Relaxed structures: Fe5Co2MnNi2

In Fe5Co2MnNi2, every Fe atom was replaced by Al, Ru or W. Each began in the structure of Fe5Co2MnNi2, and the atoms and the lattice relaxed within its symmetry.

Ru5Co2MnNi2 (P4/mmm), held on the lattice of Fe5Co2MnNi2, spin-polarized, relaxed in PBEsol (VASP):
{"group": "P4/mmm", "cell": {"a": 2.85, "c": 13.477}, "sites": [["Co", "2h", 0.5, 0.5, 0.2056], ["Mn", "1c", 0.5, 0.5, 0], ["Ni", "2h", 0.5, 0.5, 0.4018], ["Ru", "1b", 0, 0, 0.5], ["Ru", "2g", 0, 0, 0.1019], ["Ru", "2g", 0, 0, 0.3018]]}
